Relaxed structures: MoSSe

In a sheet of MoSSe, every Mo atom was replaced by Ti, Zr, W or Re. Each began in the structure of MoSSe, and the atoms and the in-plane lattice relaxed within its symmetry.

A sheet of MoSSe, relaxed in vdW-DF-C09 (SIESTA):
12
Lattice="6.4405 -0.0003 0 -3.2192 5.5782 0 0 0 16.4021" pbc="T T F"
Se -1.609 4.648 6.46
S 3.219 1.86 6.617
S 0.002 1.86 6.652
S 1.611 4.647 6.652
Mo 3.234 0.025 8.184
Mo 6.427 0.008 8.184
Mo 1.625 2.78 8.187
Mo 4.816 2.764 8.184
S 3.22 1.859 9.736
Se 0.001 1.86 9.924
Se -1.609 4.648 9.89
Se 1.611 4.648 9.924

A sheet of TiSSe, relaxed in r2SCAN (VASP):
12
Lattice="6.8393 -0.0007 0 -3.4189 5.9235 0 0 0 16.3347" pbc="T T F"
Se -1.703 4.932 6.542
S -0.001 1.981 6.717
S 3.419 1.975 6.666
S 1.704 4.934 6.717
Ti 6.823 0.009 8.121
Ti 1.728 2.951 8.134
Ti 3.435 0.029 8.161
Ti 5.112 2.933 8.161
S 3.418 1.975 9.647
Se 0.005 1.974 9.812
Se -1.712 4.938 9.761
Se 1.713 4.932 9.812

A sheet of TiSSe, relaxed in PBEsol (VASP):
12
Lattice="6.7127 -0.0011 0 -3.356 5.8135 0 0 0 16.3347" pbc="T T F"
Se -1.652 4.83 6.532
S 3.36 1.935 6.685
S -0.01 1.96 6.696
S 1.654 4.841 6.696
Ti 6.697 0.008 8.028
Ti 1.696 2.896 8.113
Ti 3.371 0.028 8.21
Ti 5.017 2.879 8.21
S 3.349 1.941 9.677
Se 0.016 1.925 9.812
Se 1.697 4.836 9.812
Se -1.699 4.857 9.781

A sheet of TiSSe, relaxed in vdW-DF-C09 (SIESTA):
12
Lattice="6.7726 -0.0008 0 -3.3857 5.8656 0 0 0 16.3347" pbc="T T F"
Se -1.67 4.875 6.51
S -0.011 1.973 6.686
S 3.391 1.952 6.669
S 1.672 4.888 6.686
Ti 6.756 0.009 8.031
Ti 1.713 2.921 8.1
Ti 3.402 0.03 8.213
Ti 5.061 2.903 8.213
S 3.379 1.959 9.683
Se 0.016 1.945 9.831
Se -1.712 4.899 9.799
Se 1.71 4.879 9.831

A sheet of ZrSSe, relaxed in r2SCAN (VASP):
12
Lattice="7.2834 -0.0002 0 -3.6405 6.3084 0 0 0 16.4939" pbc="T T F"
Se -1.785 5.237 6.573
S -0.024 2.125 6.701
S 3.662 2.091 6.709
S 1.791 5.267 6.701
Zr 7.267 0.009 8.117
Zr 1.836 3.146 8.15
Zr 3.655 0.026 8.326
Zr 5.447 3.13 8.326
S 3.62 2.116 9.819
Se 0.031 2.085 9.932
Se 1.852 5.24 9.932
Se -1.852 5.275 9.934

A sheet of ZrSSe, relaxed in PBEsol (VASP):
12
Lattice="7.1698 -0.0003 0 -3.5838 6.2099 0 0 0 16.4939" pbc="T T F"
Se -1.731 5.14 6.575
S 3.623 2.048 6.725
S -0.041 2.112 6.681
S 1.736 5.19 6.681
Zr 7.152 0.01 8.042
Zr 1.808 3.096 8.114
Zr 3.598 0.026 8.379
Zr 5.362 3.08 8.379
S 3.545 2.093 9.843
Se 0.052 2.037 9.924
Se 1.848 5.147 9.924
Se -1.85 5.209 9.952

A sheet of ZrSSe, relaxed in vdW-DF-C09 (SIESTA):
12
Lattice="7.1976 0.0003 0 -3.5971 6.2343 0 0 0 16.4939" pbc="T T F"
Se -1.744 5.164 6.551
S -0.037 2.116 6.671
S 3.631 2.06 6.712
S 1.749 5.209 6.671
Zr 7.18 0.01 8.044
Zr 1.816 3.108 8.121
Zr 3.612 0.028 8.374
Zr 5.381 3.092 8.374
Se 0.046 2.047 9.942
S 3.563 2.099 9.851
Se 1.85 5.171 9.942
Se -1.846 5.223 9.966

A sheet of WSSe, relaxed in r2SCAN (VASP):
12
Lattice="6.493 0.0001 0 -3.2451 5.6239 0 0 0 16.4109" pbc="T T F"
Se -1.621 4.686 6.509
S 3.246 1.875 6.645
S 0.002 1.877 6.68
S 1.623 4.684 6.68
W 3.26 0.025 8.196
W 6.479 0.008 8.198
W 1.639 2.804 8.2
W 4.856 2.787 8.196
S 3.246 1.875 9.735
Se 0.002 1.876 9.903
Se -1.621 4.686 9.869
Se 1.624 4.684 9.903

A sheet of WSSe, relaxed in PBEsol (VASP):
12
Lattice="6.4133 -0.0002 0 -3.2056 5.5547 0 0 0 16.4109" pbc="T T F"
Se -1.601 4.628 6.497
S 3.206 1.852 6.638
S 0.002 1.854 6.67
S 1.603 4.626 6.67
W 3.219 0.023 8.197
W 6.4 0.007 8.196
W 1.617 2.769 8.199
W 4.797 2.755 8.197
S 3.206 1.852 9.744
Se 0.002 1.853 9.913
Se -1.602 4.628 9.883
Se 1.603 4.627 9.913

A sheet of WSSe, relaxed in vdW-DF-C09 (SIESTA):
12
Lattice="6.4485 -0.0008 0 -3.2237 5.5849 0 0 0 16.4109" pbc="T T F"
Se -1.611 4.653 6.456
S 3.224 1.862 6.618
S 0.001 1.863 6.655
S 1.612 4.652 6.655
W 3.238 0.026 8.193
W 6.435 0.007 8.193
W 1.628 2.783 8.196
W 4.821 2.767 8.193
S 3.224 1.861 9.753
Se 0.001 1.862 9.945
Se -1.612 4.654 9.911
Se 1.612 4.653 9.945

A sheet of ReSSe, unstable to distortion according to a learned potential, relaxed in r2SCAN (VASP):
12
Lattice="6.5378 0.0014 0 -3.2664 5.6633 0 0 0 16.3694" pbc="T T F"
S 3.275 1.886 6.463
Se -1.582 4.69 6.616
S 0.007 1.973 6.782
S 1.566 4.673 6.782
Re 6.502 0.022 8.16
Re 3.295 0.256 8.173
Re 1.862 2.702 8.178
Re 4.696 2.683 8.173
Se -1.581 4.69 9.708
Se 0.006 1.955 9.773
Se 1.581 4.682 9.773
S 3.27 1.889 9.881

A sheet of ReSSe, unstable to distortion according to a learned potential, relaxed in PBEsol (VASP):
12
Lattice="6.4172 -0.0207 0 -3.2253 5.5479 0 0 0 16.3694" pbc="T T F"
S 3.228 1.821 6.43
Se -1.616 4.619 6.633
S 0.03 1.96 6.722
S 1.51 4.521 6.722
Re 6.279 0.059 8.149
Re 3.292 0.214 8.169
Re 1.852 2.616 8.17
Re 4.652 2.569 8.169
Se -1.616 4.618 9.693
Se 0.023 1.951 9.848
Se 1.513 4.532 9.848
S 3.218 1.827 9.912

A sheet of ReSSe, unstable to distortion according to a learned potential, relaxed in vdW-DF-C09 (SIESTA):
12
Lattice="6.4309 -0.0117 0 -3.2243 5.5642 0 0 0 16.3694" pbc="T T F"
S 3.243 1.829 6.405
Se -1.625 4.64 6.586
S 0.037 1.964 6.695
S 1.524 4.539 6.695
Re 6.271 0.08 8.138
Re 3.309 0.222 8.163
Re 1.866 2.624 8.165
Re 4.668 2.575 8.163
Se -1.626 4.641 9.716
S 3.232 1.836 9.925
Se 0.025 1.948 9.905
Se 1.532 4.557 9.905

A sheet of TiSSe, held on the lattice of MoSSe, relaxed in r2SCAN (VASP):
12
Lattice="6.4971 0 0 -3.2473 5.6274 0 0 0 16.4021" pbc="T T F"
Se -1.615 4.685 6.51
S 0.003 1.885 6.702
S 3.245 1.878 6.666
S 1.619 4.682 6.702
Ti 6.487 0.006 8.134
Ti 3.259 0.021 8.189
Ti 1.638 2.806 8.186
Ti 4.861 2.794 8.189
S 3.25 1.875 9.712
Se -1.628 4.692 9.836
Se 0.001 1.873 9.883
Se 1.628 4.69 9.883

A sheet of TiSSe, held on the lattice of MoSSe, relaxed in PBEsol (VASP):
12
Lattice="6.4029 -0.0001 0 -3.2003 5.5457 0 0 0 16.4021" pbc="T T F"
Se -1.573 4.606 6.486
S 3.199 1.85 6.677
S 0.001 1.874 6.68
S 1.58 4.608 6.68
Ti 6.4 0.001 8.037
Ti 3.217 0.02 8.231
Ti 4.793 2.749 8.231
Ti 1.62 2.762 8.17
S 3.196 1.852 9.737
Se 0.001 1.84 9.902
Se -1.627 4.637 9.859
Se 1.609 4.626 9.902

A sheet of TiSSe, held on the lattice of MoSSe, relaxed in vdW-DF-C09 (SIESTA):
12
Lattice="6.4407 -0.0002 0 -3.2193 5.5784 0 0 0 16.4021" pbc="T T F"
Se -1.584 4.634 6.454
S 0.001 1.886 6.67
S 3.217 1.861 6.667
S 1.589 4.635 6.67
Ti 6.438 0.002 8.023
Ti 3.237 0.022 8.234
Ti 1.63 2.778 8.178
Ti 4.82 2.764 8.234
S 3.216 1.862 9.748
Se 0 1.85 9.923
Se -1.635 4.664 9.872
Se 1.619 4.654 9.923
